Relaxed structures from a DFT study of Cl on O's site in LiNbO3 (R3c)

They can include metastable forms and reference structures, such as a clean host or a free molecule. Learned potentials proposed many of the starting structures, and made any amorphous part.

A periodic cell (ClLi16Nb16O47, charge +1), relaxed in r2SCAN:
80
Lattice="-5.1376 -8.8986 0 -10.2753 0 0 -5.1376 -2.9662 -9.2559" pbc="T T T"
Li -12.803 -7.418 -9.217
Li -7.773 -7.432 -9.241
Li -10.267 -2.963 -9.225
Nb -17.979 -10.387 -8.55
Nb -15.455 -6.077 -8.628
Nb -10.264 -5.919 -8.562
Nb -12.809 -10.403 -8.538
O -14.563 -4.504 -7.775
O -14.489 -10.572 -7.651
O -9.366 -10.608 -7.662
O -17.304 -8.85 -7.654
O -12.153 -8.844 -7.673
O -14.434 -7.321 -7.664
O -9.256 -7.297 -7.692
O -11.929 -6.159 -7.668
O -6.798 -6.094 -7.656
O -9.595 -4.399 -7.662
O -11.829 -2.854 -7.689
O -6.655 -2.912 -7.748
Li -10.209 -8.879 -7.074
Li -12.673 -4.526 -6.954
Li -15.406 -8.918 -6.899
Li -7.738 -4.45 -6.934
Nb -4.98 -3.313 -6.454
Nb -12.828 -7.423 -6.206
Nb -7.733 -7.42 -6.229
Nb -10.288 -2.942 -6.247
Cl -11.261 -10.344 -5.43
O -13.536 -5.871 -5.37
O -8.401 -5.878 -5.352
O -6.107 -4.385 -5.399
O -11.295 -4.319 -5.377
O -8.625 -3.189 -5.356
O -13.74 -3.136 -5.366
O -16.098 -10.32 -5.342
O -13.858 -8.765 -5.339
O -8.743 -8.764 -5.342
O -16.327 -7.587 -5.344
O -11.18 -7.538 -5.271
Li -15.402 -5.954 -4.58
Li -10.279 -5.853 -4.645
Li -2.608 -1.485 -4.625
Li -8.096 -1.551 -4.466
Nb -15.453 -8.846 -3.914
Nb -12.823 -4.452 -3.914
Nb -7.711 -4.453 -3.92
Nb -10.227 -8.769 -3.802
O -4.239 -4.619 -3.051
O -7.055 -2.892 -3.053
O -6.832 -9.057 -3.024
O -11.891 -9.014 -2.951
O -14.727 -7.331 -3.041
O -9.47 -7.269 -2.983
O -11.834 -5.809 -3.04
O -6.705 -5.8 -3.045
O -9.381 -4.601 -3.031
O -12.167 -2.9 -3.044
O -9.305 -1.315 -3.018
O -4.155 -1.333 -3.041
Li -10.273 -2.926 -2.357
Li -12.858 -7.397 -2.283
Li -5.142 -2.947 -2.344
Li -7.627 -7.391 -2.241
Nb -10.242 -5.936 -1.595
Nb -5.126 -5.898 -1.615
Nb -7.712 -1.489 -1.588
Nb -2.567 -1.478 -1.596
O -6.142 -7.269 -0.751
O -8.699 -2.879 -0.759
O -13.529 -8.837 -0.726
O -8.394 -8.837 -0.721
O -11.247 -7.275 -0.722
O -13.741 -6.115 -0.711
O -8.607 -6.086 -0.675
O -11.017 -4.385 -0.743
O -5.822 -4.376 -0.738
O -3.564 -2.849 -0.736
O -11.167 -1.662 -0.729
O -6.038 -1.66 -0.704
Li -15.429 -8.881 -0.14

A periodic cell (ClLi16Nb16O47, atomic moments summing to 0.9 μB), relaxed in r2SCAN:
80
Lattice="-5.1376 -8.8986 0 -10.2753 0 0 -5.1376 -2.9662 -9.2559" pbc="T T T"
Li -15.41 -11.84 -9.251
Li -12.817 -7.405 -9.221
Li -7.761 -7.435 -9.233
Nb -15.429 -6.08 -8.655
Nb -17.949 -10.414 -8.613
Nb -10.267 -5.915 -8.558
Nb -12.816 -10.396 -8.539
O -6.675 -2.909 -7.757
O -14.498 -10.572 -7.653
O -9.375 -10.627 -7.669
O -12.139 -8.847 -7.669
O -14.415 -7.346 -7.68
O -9.275 -7.303 -7.7
O -11.935 -6.156 -7.665
O -14.597 -4.543 -7.687
O -9.586 -4.403 -7.661
O -11.83 -2.879 -7.695
O -17.34 -8.873 -7.621
O -6.811 -6.112 -7.645
Li -10.192 -8.91 -7.066
Li -15.421 -8.914 -6.921
Li -12.703 -4.531 -6.949
Li -7.712 -4.458 -6.941
Nb -4.956 -3.25 -6.475
Nb -7.705 -7.409 -6.283
Nb -10.31 -2.945 -6.251
Nb -12.843 -7.423 -6.209
Cl -11.303 -10.34 -5.402
O -13.54 -5.874 -5.361
O -11.302 -4.329 -5.376
O -6.131 -4.342 -5.382
O -8.652 -3.189 -5.358
O -13.726 -3.135 -5.351
O -16.108 -10.322 -5.342
O -13.872 -8.768 -5.336
O -8.776 -8.743 -5.334
O -16.322 -7.591 -5.343
O -11.199 -7.527 -5.265
O -8.417 -5.882 -5.347
Li -7.76 -10.36 -4.638
Li -10.274 -5.857 -4.647
Li -5.136 -5.928 -4.609
Li -8.137 -1.573 -4.47
Nb -7.684 -4.486 -3.983
Nb -15.461 -8.833 -3.911
Nb -12.825 -4.449 -3.909
Nb -10.205 -8.774 -3.828
O -6.845 -9.054 -3.027
O -14.723 -7.331 -3.036
O -9.481 -7.299 -2.96
O -11.839 -5.811 -3.045
O -6.692 -5.812 -3.045
O -9.384 -4.609 -3.023
O -4.243 -4.615 -3.048
O -12.157 -2.903 -3.038
O -7.096 -2.897 -3.02
O -9.319 -1.309 -3.025
O -4.155 -1.349 -3.047
O -11.891 -9.002 -2.94
Li -5.16 -2.952 -2.358
Li -10.257 -2.929 -2.359
Li -12.84 -7.395 -2.286
Li -7.638 -7.39 -2.245
Nb -10.21 -5.888 -1.632
Nb -5.141 -5.897 -1.611
Nb -7.677 -1.491 -1.633
Nb -2.575 -1.485 -1.597
O -6.141 -7.279 -0.752
O -13.541 -8.837 -0.727
O -8.401 -8.839 -0.725
O -11.261 -7.241 -0.692
O -13.754 -6.106 -0.711
O -8.586 -6.089 -0.682
O -11.044 -4.394 -0.724
O -5.836 -4.375 -0.737
O -3.568 -2.855 -0.735
O -8.717 -2.837 -0.733
O -11.181 -1.657 -0.725
O -6.024 -1.662 -0.705
Li -15.425 -8.885 -0.142

A periodic cell (ClLi38Nb38O113, charge +1), relaxed in r2SCAN:
190
Lattice="7.7065 10.3818 4.6279 12.8441 -1.4831 -4.6279 -5.1376 11.8649 -4.6279" pbc="T T T"
O 8.548 8.823 -7.788
O 6.185 10.43 -7.761
O 8.613 11.621 -7.683
Li 7.773 13.343 -7.08
Li 10.432 8.831 -6.965
Li 5.114 8.888 -6.949
Nb 7.867 10.018 -6.483
Nb 2.555 10.374 -6.258
Nb 10.282 5.917 -6.234
Nb 10.262 14.832 -6.231
O 12.168 3.025 -5.357
O 9.293 4.563 -5.351
O 6.83 5.745 -5.366
O 11.954 5.755 -5.353
O 4.464 7.463 -5.363
O 9.591 7.475 -5.385
O 6.744 8.947 -5.413
O 1.573 9.018 -5.361
O 11.85 9.016 -5.37
O -0.892 10.208 -5.352
O 4.224 10.152 -5.368
O 9.385 10.2 -5.39
Cl 6.739 11.894 -5.431
O 12.148 11.923 -5.351
O 11.939 14.636 -5.362
O 9.591 16.379 -5.357
O 11.855 17.913 -5.362
O 1.903 11.923 -5.349
O 4.13 13.489 -5.343
O 9.238 13.487 -5.345
O 6.813 14.713 -5.286
Li 10.282 2.953 -4.61
Li 2.586 7.427 -4.607
Li 7.723 7.374 -4.59
Li 12.854 7.419 -4.619
Li 0.002 11.861 -4.62
Li 10.233 11.867 -4.634
Li 12.799 16.289 -4.633
Li 7.718 16.381 -4.608
Li 4.76 11.788 -4.489
Nb 15.371 17.622 -4.049
Nb 10.305 -0.021 -3.927
Nb 7.717 4.438 -3.911
Nb 12.844 4.458 -3.92
Nb 0.025 8.911 -3.913
Nb 5.142 8.883 -3.927
Nb 10.281 8.892 -3.919
Nb -2.554 13.33 -3.931
Nb 12.841 13.339 -3.915
Nb 2.523 13.373 -3.934
Nb 10.279 17.798 -3.921
Nb 7.761 13.493 -3.808
O 10.969 1.544 -3.066
O 13.845 3.089 -3.054
O 6.14 7.531 -3.055
O 11.265 7.534 -3.05
O -1.655 8.69 -3.05
O 8.596 8.722 -3.065
O 13.734 8.724 -3.051
O 10.947 10.445 -3.054
O -1.558 11.971 -3.054
O 3.271 14.902 -3.051
O 13.536 14.892 -3.059
O 0.994 16.421 -3.061
O 16.405 16.389 -3.071
O 3.466 17.613 -3.056
O 13.763 17.619 -3.061
O 10.964 19.343 -3.055
O 8.635 -0.19 -3.034
O 5.83 1.538 -3.043
O 3.564 3.082 -3.043
O 8.709 3.088 -3.031
O 6.033 4.268 -3.044
O 11.178 4.266 -3.032
O 3.268 5.988 -3.035
O 8.397 5.99 -3.048
O 13.532 5.993 -3.045
O 1.008 7.542 -3.041
O 3.477 8.718 -3.043
O 5.782 10.447 -3.047
O 16.099 10.438 -3.04
O 0.699 10.456 -3.042
O 3.541 12.023 -3.033
O 8.695 12.029 -3.044
O 13.839 11.986 -3.042
O 0.872 13.195 -3.038
O 6.084 13.243 -2.96
O 11.169 13.181 -3.04
O 16.309 13.168 -3.039
O -1.908 14.873 -3.031
O 8.5 14.99 -2.995
O 11.287 16.444 -3.049
O 6.159 16.451 -3.033
O 8.609 17.652 -3.032
Li 7.724 1.478 -2.301
Li 0.01 5.938 -2.302
Li 5.149 5.932 -2.301
Li 10.278 5.93 -2.3
Li 15.418 5.93 -2.304
Li 2.583 10.396 -2.314
Li 7.705 10.399 -2.342
Li 12.843 10.384 -2.307
Li -0.026 14.844 -2.297
Li 15.412 14.805 -2.286
Li 5.152 14.86 -2.286
Li 10.335 14.857 -2.26
Li 7.705 19.298 -2.306
Nb 2.592 16.248 -1.655
Nb 0.012 2.976 -1.614
Nb 5.126 2.97 -1.617
Nb 10.296 2.967 -1.589
Nb 2.574 7.415 -1.598
Nb 7.712 7.419 -1.606
Nb 12.855 7.425 -1.608
Nb 17.984 7.408 -1.615
Nb 0.005 11.873 -1.594
Nb 5.148 11.879 -1.594
Nb 10.281 11.873 -1.604
Nb 15.425 11.856 -1.597
Nb 12.861 16.305 -1.604
Nb 7.719 16.364 -1.566
Nb 5.145 20.745 -1.613
O 19.561 10.507 -0.754
O 1.843 17.824 -0.777
O 4.148 19.35 -0.789
O 1.691 20.56 -0.754
O 1.889 0.044 -0.747
O 4.148 1.597 -0.735
O 1.676 2.778 -0.722
O 6.809 2.796 -0.728
O 4.448 4.503 -0.731
O 9.599 4.511 -0.733
O 1.581 6.055 -0.729
O 6.713 6.058 -0.737
O 11.852 6.065 -0.736
O 4.251 7.236 -0.727
O 9.384 7.241 -0.731
O 14.526 7.241 -0.732
O 1.894 8.96 -0.729
O 7.026 8.963 -0.743
O 12.164 8.964 -0.74
O 17.308 8.952 -0.74
O 4.152 10.519 -0.721
O 9.286 10.509 -0.744
O 14.425 10.498 -0.729
O 1.677 11.696 -0.724
O 6.82 11.695 -0.73
O 11.956 11.693 -0.731
O 17.097 11.669 -0.724
O 4.453 13.421 -0.724
O 9.599 13.417 -0.729
O 14.739 13.402 -0.727
O 1.58 14.943 -0.74
O 6.733 14.983 -0.717
O 11.862 14.951 -0.731
O 4.242 16.141 -0.734
O 9.397 16.168 -0.696
O 7.017 17.894 -0.724
Li 2.565 4.445 0.018
Li 7.712 4.468 -0.015
Li 5.144 8.902 0.005
Li 10.28 8.903 0.001
Li 15.425 8.899 0.002
Li 2.575 13.346 0.027
Li 12.856 13.349 0.01
Li 7.714 13.358 0.015
Li 5.161 17.794 0.011
Nb 5.135 5.928 0.705
Nb 10.286 5.933 0.706
Nb 2.574 10.381 0.711
Nb 7.714 10.383 0.7
Nb 12.844 10.388 0.702
Nb 5.14 14.826 0.715
Nb 10.283 14.84 0.714
O 3.465 5.745 1.592
O 5.824 7.468 1.575
O 10.974 7.479 1.568
O 3.565 9.017 1.582
O 8.71 9.023 1.567
O 13.844 9.02 1.579
O 6.041 10.198 1.58
O 11.176 10.196 1.58
O 8.396 11.924 1.579
O 6.136 13.467 1.577
O 8.607 14.658 1.587
O 5.83 16.368 1.588
Li 7.715 7.417 2.262
Li 5.146 11.86 2.319
Li 10.277 11.854 2.317
Li 7.695 10.378 4.473

A periodic cell (ClLi16Nb16O47, charge +1), relaxed in HSE06:
80
Lattice="-5.1376 -8.8986 0 -10.2753 0 0 -5.1376 -2.9662 -9.2559" pbc="T T T"
Li -10.268 -2.965 -9.252
Li -12.798 -7.417 -9.242
Nb -15.45 -6.081 -8.623
Nb -10.262 -5.925 -8.553
Nb -17.977 -10.386 -8.541
Nb -12.81 -10.403 -8.53
O -9.324 -10.647 -7.662
O -12.2 -8.865 -7.668
O -14.425 -7.273 -7.668
O -9.243 -7.247 -7.681
O -11.889 -6.193 -7.662
O -6.749 -6.138 -7.655
O -14.627 -4.502 -7.746
O -9.647 -4.422 -7.659
O -6.652 -2.867 -7.749
O -11.817 -2.8 -7.679
O -14.447 -10.618 -7.643
O -17.356 -8.871 -7.646
Li -10.208 -8.883 -7.1
Li -12.672 -4.527 -6.983
Li -7.741 -4.457 -6.963
Li -15.403 -8.921 -6.926
Nb -4.993 -3.311 -6.457
Nb -12.822 -7.422 -6.193
Nb -7.734 -7.421 -6.217
Nb -10.29 -2.949 -6.239
Cl -11.233 -10.333 -5.418
O -13.487 -5.888 -5.368
O -6.106 -4.35 -5.415
O -11.31 -4.269 -5.37
O -13.792 -3.18 -5.368
O -16.043 -10.344 -5.339
O -13.871 -8.708 -5.335
O -8.755 -8.706 -5.33
O -16.368 -7.633 -5.333
O -11.22 -7.555 -5.256
O -8.347 -5.894 -5.348
O -8.667 -3.225 -5.348
Li -7.752 -10.385 -4.653
Li -10.275 -5.844 -4.668
Li -15.401 -5.962 -4.605
Li -8.095 -1.552 -4.504
Nb -15.449 -8.851 -3.908
Nb -12.825 -4.453 -3.906
Nb -7.712 -4.447 -3.912
Nb -10.233 -8.762 -3.788
O -7.098 -2.908 -3.051
O -6.788 -9.093 -3.02
O -14.783 -7.354 -3.032
O -9.526 -7.277 -2.964
O -11.826 -5.75 -3.028
O -6.696 -5.742 -3.04
O -4.199 -4.662 -3.043
O -9.336 -4.637 -3.022
O -12.219 -2.917 -3.045
O -9.285 -1.271 -3.024
O -4.144 -1.271 -3.032
O -11.849 -9.033 -2.933
Li -10.271 -2.925 -2.383
Li -5.135 -2.946 -2.372
Li -12.86 -7.393 -2.304
Li -7.628 -7.389 -2.271
Nb -10.241 -5.934 -1.58
Nb -5.13 -5.902 -1.606
Nb -7.707 -1.488 -1.583
Nb -2.568 -1.476 -1.591
O -8.707 -2.82 -0.751
O -13.478 -8.858 -0.718
O -8.344 -8.852 -0.72
O -11.258 -7.221 -0.714
O -6.156 -7.221 -0.748
O -13.785 -6.15 -0.702
O -8.646 -6.117 -0.668
O -10.955 -4.391 -0.726
O -5.767 -4.398 -0.73
O -3.576 -2.794 -0.729
O -11.21 -1.697 -0.727
O -6.079 -1.704 -0.695
Li -15.43 -8.881 -0.172
Li -2.632 -4.465 -0.012

A periodic cell (ClLi16Nb16O47, net moment 1 μB), relaxed in HSE06:
80
Lattice="-5.1376 -8.8986 0 -10.2753 0 0 -5.1376 -2.9662 -9.2559" pbc="T T T"
Li -12.811 -7.408 -9.243
Nb -15.424 -6.09 -8.652
Nb -17.946 -10.413 -8.604
Nb -10.267 -5.92 -8.554
Nb -12.818 -10.396 -8.535
O -6.671 -2.862 -7.756
O -9.332 -10.675 -7.668
O -12.186 -8.874 -7.664
O -14.401 -7.298 -7.68
O -9.267 -7.254 -7.691
O -11.895 -6.183 -7.66
O -9.638 -4.427 -7.656
O -11.819 -2.823 -7.685
O -14.456 -10.613 -7.647
O -17.395 -8.898 -7.616
O -6.773 -6.164 -7.634
O -14.671 -4.552 -7.645
Li -10.184 -8.914 -7.094
Li -12.704 -4.532 -6.975
Li -7.711 -4.465 -6.968
Li -15.418 -8.915 -6.949
Nb -4.973 -3.25 -6.468
Nb -7.708 -7.405 -6.274
Nb -12.835 -7.421 -6.199
Nb -10.307 -2.95 -6.248
Cl -11.285 -10.331 -5.401
O -13.495 -5.893 -5.359
O -11.315 -4.277 -5.372
O -6.142 -4.3 -5.381
O -13.781 -3.172 -5.35
O -16.055 -10.347 -5.344
O -13.881 -8.711 -5.337
O -8.784 -8.686 -5.326
O -16.37 -7.634 -5.332
O -11.237 -7.542 -5.253
O -8.359 -5.897 -5.339
O -8.693 -3.221 -5.347
Li -7.763 -10.359 -4.666
Li -10.268 -5.845 -4.672
Li -5.138 -5.931 -4.633
Li -8.138 -1.571 -4.506
Nb -7.681 -4.478 -3.976
Nb -15.456 -8.838 -3.91
Nb -12.827 -4.447 -3.906
Nb -10.211 -8.766 -3.815
O -6.796 -9.088 -3.022
O -14.777 -7.353 -3.03
O -11.835 -5.755 -3.038
O -6.684 -5.75 -3.037
O -9.338 -4.653 -3.011
O -4.2 -4.653 -3.04
O -12.206 -2.922 -3.036
O -7.141 -2.908 -3.015
O -9.303 -1.265 -3.03
O -4.142 -1.288 -3.039
O -11.844 -9.024 -2.926
O -9.529 -7.308 -2.946
Li -10.25 -2.932 -2.385
Li -5.153 -2.949 -2.383
Li -12.84 -7.396 -2.308
Li -7.636 -7.386 -2.269
Nb -10.211 -5.888 -1.625
Nb -5.141 -5.901 -1.607
Nb -7.676 -1.496 -1.626
Nb -2.572 -1.48 -1.592
O -13.486 -8.859 -0.72
O -8.353 -8.856 -0.725
O -11.279 -7.191 -0.684
O -6.152 -7.229 -0.748
O -13.798 -6.139 -0.702
O -8.634 -6.12 -0.674
O -10.981 -4.41 -0.71
O -5.782 -4.398 -0.731
O -8.723 -2.779 -0.721
O -3.576 -2.799 -0.729
O -11.22 -1.689 -0.72
O -6.069 -1.703 -0.696
Li -15.42 -8.882 -0.173
Li -10.272 -8.873 -0.021
Li -2.618 -4.467 -0.002

A periodic cell (ClLi16Nb16O47, net moment 1 μB), relaxed in HSE06:
80
Lattice="-5.1376 -8.8986 0 -10.2753 0 0 -5.1376 -2.9662 -9.2559" pbc="T T T"
Li -12.818 -7.445 -9.244
Nb -12.836 -10.401 -8.555
Nb -15.407 -6.036 -8.582
Nb -17.975 -10.392 -8.542
Nb -10.273 -5.92 -8.549
O -14.586 -4.519 -7.79
O -6.703 -2.867 -7.775
O -14.465 -10.611 -7.656
O -9.327 -10.643 -7.674
O -12.2 -8.858 -7.691
O -14.418 -7.3 -7.663
O -9.249 -7.243 -7.678
O -11.89 -6.174 -7.652
O -9.636 -4.418 -7.667
O -11.819 -2.804 -7.675
O -17.357 -8.875 -7.641
O -6.743 -6.14 -7.646
Li -10.216 -8.899 -7.121
Li -7.738 -4.459 -6.965
Li -15.404 -8.922 -6.938
Li -12.734 -4.5 -6.942
Nb -5.065 -3.286 -6.452
Nb -12.823 -7.432 -6.197
Nb -7.734 -7.417 -6.221
Nb -10.285 -2.961 -6.235
Cl -11.236 -10.312 -5.423
O -13.491 -5.925 -5.353
O -6.125 -4.362 -5.373
O -11.254 -4.293 -5.368
O -8.65 -3.215 -5.354
O -16.043 -10.353 -5.335
O -13.872 -8.721 -5.334
O -8.745 -8.712 -5.331
O -16.368 -7.631 -5.33
O -11.215 -7.557 -5.263
O -8.353 -5.9 -5.345
O -13.691 -3.259 -5.331
Li -2.638 -1.526 -4.673
Li -15.401 -5.95 -4.607
Li -10.29 -5.856 -4.631
Li -8.094 -1.55 -4.51
Nb -15.453 -8.851 -3.91
Nb -12.864 -4.389 -3.947
Nb -7.7 -4.443 -3.914
Nb -10.229 -8.76 -3.786
O -7.085 -2.899 -3.051
O -6.786 -9.08 -3.017
O -14.782 -7.357 -3.029
O -9.526 -7.269 -2.982
O -11.808 -5.734 -3.044
O -6.704 -5.743 -3.025
O -4.205 -4.668 -3.024
O -9.327 -4.622 -3.028
O -12.203 -2.899 -3.024
O -9.286 -1.272 -3.023
O -4.146 -1.276 -3.036
O -11.848 -9.027 -2.927
Li -10.273 -2.932 -2.356
Li -5.131 -2.945 -2.366
Li -12.84 -7.363 -2.322
Li -7.652 -7.376 -2.259
Nb -10.288 -5.9 -1.606
Nb -5.127 -5.9 -1.602
Nb -7.709 -1.486 -1.587
Nb -2.559 -1.481 -1.592
O -6.149 -7.225 -0.75
O -8.696 -2.831 -0.768
O -13.48 -8.857 -0.723
O -8.361 -8.848 -0.744
O -11.276 -7.215 -0.72
O -13.787 -6.139 -0.693
O -8.669 -6.12 -0.699
O -10.944 -4.37 -0.728
O -5.773 -4.398 -0.72
O -3.575 -2.79 -0.726
O -11.211 -1.682 -0.722
O -6.079 -1.698 -0.695
Li -15.425 -8.885 -0.147
Li -10.273 -8.88 -0.007
Li -2.604 -4.448 -0.008

A periodic cell (ClLi16Nb16O47, charge +1), relaxed in DD-RSH-CAM:
80
Lattice="-5.1376 -8.8986 0 -10.2753 0 0 -5.1376 -2.9662 -9.2559" pbc="T T T"
Li -12.797 -7.419 -9.244
Nb -15.453 -6.089 -8.623
Nb -10.264 -5.923 -8.553
Nb -17.98 -10.389 -8.539
Nb -12.809 -10.403 -8.532
O -14.646 -4.515 -7.75
O -9.313 -10.66 -7.662
O -12.218 -8.87 -7.665
O -14.416 -7.256 -7.67
O -9.239 -7.228 -7.679
O -11.877 -6.206 -7.66
O -6.739 -6.16 -7.655
O -9.666 -4.426 -7.656
O -11.808 -2.781 -7.677
O -6.644 -2.843 -7.747
O -14.43 -10.634 -7.642
O -17.382 -8.877 -7.641
Li -10.205 -8.882 -7.115
Li -12.669 -4.532 -6.989
Li -7.74 -4.457 -6.97
Li -15.401 -8.919 -6.93
Nb -4.987 -3.327 -6.459
Nb -12.82 -7.416 -6.191
Nb -7.734 -7.419 -6.215
Nb -10.291 -2.949 -6.24
Cl -11.221 -10.345 -5.42
O -13.466 -5.895 -5.363
O -11.313 -4.253 -5.369
O -6.118 -4.333 -5.412
O -13.802 -3.199 -5.363
O -16.015 -10.346 -5.339
O -13.874 -8.686 -5.335
O -8.764 -8.683 -5.326
O -16.382 -7.651 -5.331
O -8.328 -5.896 -5.347
O -8.681 -3.242 -5.343
O -11.234 -7.562 -5.246
Li -7.755 -10.383 -4.658
Li -10.275 -5.84 -4.676
Li -15.404 -5.96 -4.611
Li -8.106 -1.558 -4.518
Nb -15.45 -8.848 -3.908
Nb -12.826 -4.451 -3.908
Nb -7.715 -4.448 -3.909
Nb -10.231 -8.755 -3.777
O -7.117 -2.909 -3.05
O -6.769 -9.11 -3.015
O -14.804 -7.355 -3.033
O -9.542 -7.279 -2.96
O -11.818 -5.725 -3.026
O -6.688 -5.719 -3.035
O -4.184 -4.68 -3.039
O -9.323 -4.649 -3.021
O -12.246 -2.917 -3.046
O -9.271 -1.253 -3.032
O -4.138 -1.247 -3.029
O -11.831 -9.038 -2.918
Li -10.274 -2.92 -2.392
Li -5.133 -2.946 -2.375
Li -12.859 -7.392 -2.307
Li -7.624 -7.388 -2.277
Nb -10.238 -5.942 -1.583
Nb -5.128 -5.903 -1.606
Nb -7.712 -1.488 -1.578
Nb -2.566 -1.474 -1.586
O -13.461 -8.863 -0.718
O -8.323 -8.853 -0.72
O -11.265 -7.199 -0.71
O -6.162 -7.203 -0.748
O -13.796 -6.168 -0.703
O -8.661 -6.132 -0.665
O -10.934 -4.398 -0.73
O -5.747 -4.404 -0.722
O -8.716 -2.8 -0.749
O -3.584 -2.772 -0.725
O -11.222 -1.711 -0.729
O -6.096 -1.72 -0.695
Li -15.431 -8.882 -0.183
Li -2.637 -4.467 -0.019
Li -5.129 0 0

A periodic cell (ClLi16Nb16O47, net moment 1 μB), relaxed in DD-RSH-CAM:
80
Lattice="-5.1376 -8.8986 0 -10.2753 0 0 -5.1376 -2.9662 -9.2559" pbc="T T T"
Li -12.808 -7.436 -9.195
Li -7.759 -7.428 -9.223
Nb -15.395 -6.098 -8.674
Nb -17.955 -10.408 -8.571
Nb -10.279 -5.927 -8.551
Nb -12.81 -10.397 -8.531
O -6.661 -2.845 -7.753
O -9.325 -10.692 -7.672
O -12.199 -8.877 -7.672
O -14.375 -7.276 -7.68
O -9.295 -7.249 -7.684
O -11.895 -6.186 -7.656
O -9.663 -4.436 -7.657
O -11.812 -2.81 -7.684
O -14.441 -10.639 -7.648
O -17.409 -8.921 -7.629
O -6.838 -6.238 -7.617
O -14.662 -4.528 -7.625
Li -10.152 -8.917 -7.105
Li -12.685 -4.55 -6.952
Li -7.705 -4.491 -6.967
Li -15.383 -8.901 -6.922
Nb -4.98 -3.285 -6.462
Nb -7.702 -7.349 -6.278
Nb -12.833 -7.406 -6.193
Nb -10.301 -2.952 -6.249
Cl -11.271 -10.318 -5.398
O -13.479 -5.886 -5.354
O -11.326 -4.255 -5.37
O -6.152 -4.313 -5.402
O -16.019 -10.352 -5.347
O -13.891 -8.681 -5.347
O -8.803 -8.672 -5.348
O -16.389 -7.663 -5.325
O -8.355 -5.887 -5.325
O -13.808 -3.186 -5.327
O -8.706 -3.234 -5.339
O -11.255 -7.53 -5.244
Li -7.794 -10.342 -4.657
Li -10.279 -5.826 -4.687
Li -5.141 -5.926 -4.625
Li -8.175 -1.586 -4.552
Nb -15.456 -8.832 -3.916
Nb -7.694 -4.454 -3.939
Nb -12.831 -4.442 -3.904
Nb -10.187 -8.742 -3.823
O -7.127 -2.914 -3.055
O -9.268 -1.246 -3.055
O -6.764 -9.115 -3.011
O -14.808 -7.352 -3.03
O -9.527 -7.286 -2.955
O -11.826 -5.735 -3.043
O -6.685 -5.724 -3.041
O -9.319 -4.664 -3.027
O -4.19 -4.672 -3.026
O -12.235 -2.922 -3.034
O -4.117 -1.249 -3.04
O -11.802 -9.023 -2.925
Li -10.242 -2.916 -2.409
Li -5.126 -2.932 -2.363
Li -12.816 -7.423 -2.299
Li -7.637 -7.389 -2.25
Nb -10.252 -5.917 -1.598
Nb -5.133 -5.896 -1.606
Nb -7.686 -1.479 -1.624
Nb -2.568 -1.482 -1.587
O -6.173 -7.205 -0.758
O -10.982 -4.436 -0.764
O -8.697 -2.762 -0.764
O -13.478 -8.861 -0.738
O -8.326 -8.858 -0.727
O -11.301 -7.219 -0.709
O -13.815 -6.16 -0.692
O -8.678 -6.137 -0.661
O -5.767 -4.406 -0.723
O -3.593 -2.777 -0.727
O -11.228 -1.711 -0.718
O -6.081 -1.724 -0.716
Li -15.42 -8.862 -0.196
Li -10.258 -8.882 -0.017

A periodic cell (ClLi16Nb16O47, net moment 1 μB), relaxed in DD-RSH-CAM:
80
Lattice="-5.1376 -8.8986 0 -10.2753 0 0 -5.1376 -2.9662 -9.2559" pbc="T T T"
Li -12.816 -7.449 -9.249
Nb -12.836 -10.401 -8.556
Nb -15.408 -6.038 -8.575
Nb -17.976 -10.394 -8.538
Nb -10.276 -5.919 -8.547
O -14.605 -4.528 -7.789
O -6.695 -2.851 -7.776
O -9.316 -10.659 -7.673
O -14.45 -10.628 -7.655
O -12.217 -8.865 -7.69
O -14.408 -7.283 -7.666
O -9.241 -7.224 -7.677
O -9.655 -4.421 -7.665
O -11.809 -2.784 -7.673
O -17.381 -8.879 -7.638
O -11.879 -6.191 -7.649
O -6.731 -6.161 -7.644
Li -10.213 -8.897 -7.14
Li -7.739 -4.462 -6.974
Li -15.399 -8.921 -6.945
Li -12.736 -4.503 -6.946
Nb -5.067 -3.296 -6.458
Nb -12.823 -7.428 -6.193
Nb -7.734 -7.415 -6.218
Nb -10.287 -2.964 -6.234
Cl -11.221 -10.317 -5.417
O -11.256 -4.278 -5.365
O -6.132 -4.343 -5.369
O -8.661 -3.231 -5.351
O -16.017 -10.354 -5.335
O -13.875 -8.705 -5.333
O -8.755 -8.691 -5.33
O -16.381 -7.652 -5.329
O -11.227 -7.567 -5.255
O -13.473 -5.935 -5.349
O -8.333 -5.901 -5.343
O -13.699 -3.281 -5.33
Li -2.643 -1.531 -4.683
Li -15.403 -5.949 -4.614
Li -10.293 -5.85 -4.637
Li -8.107 -1.557 -4.523
Nb -15.453 -8.848 -3.909
Nb -12.867 -4.386 -3.948
Nb -7.7 -4.442 -3.911
Nb -10.226 -8.751 -3.78
O -6.769 -9.099 -3.013
O -14.803 -7.357 -3.031
O -9.543 -7.273 -2.979
O -11.793 -5.714 -3.044
O -6.695 -5.72 -3.021
O -4.191 -4.683 -3.019
O -9.314 -4.633 -3.028
O -12.23 -2.898 -3.021
O -7.105 -2.899 -3.049
O -9.271 -1.254 -3.031
O -4.141 -1.253 -3.037
O -11.827 -9.031 -2.914
Li -10.276 -2.927 -2.364
Li -5.131 -2.943 -2.37
Li -12.837 -7.359 -2.328
Li -7.651 -7.372 -2.266
Nb -10.29 -5.902 -1.606
Nb -5.125 -5.902 -1.6
Nb -7.713 -1.485 -1.582
Nb -2.557 -1.48 -1.587
O -6.158 -7.207 -0.752
O -8.708 -2.81 -0.765
O -13.464 -8.862 -0.72
O -8.342 -8.846 -0.746
O -11.285 -7.193 -0.717
O -13.797 -6.16 -0.694
O -8.68 -6.136 -0.697
O -10.921 -4.371 -0.727
O -5.752 -4.403 -0.713
O -3.585 -2.769 -0.722
O -11.224 -1.696 -0.723
O -6.094 -1.716 -0.695
Li -15.428 -8.887 -0.156
Li -10.272 -8.88 -0.012
Li -2.606 -4.448 -0.015
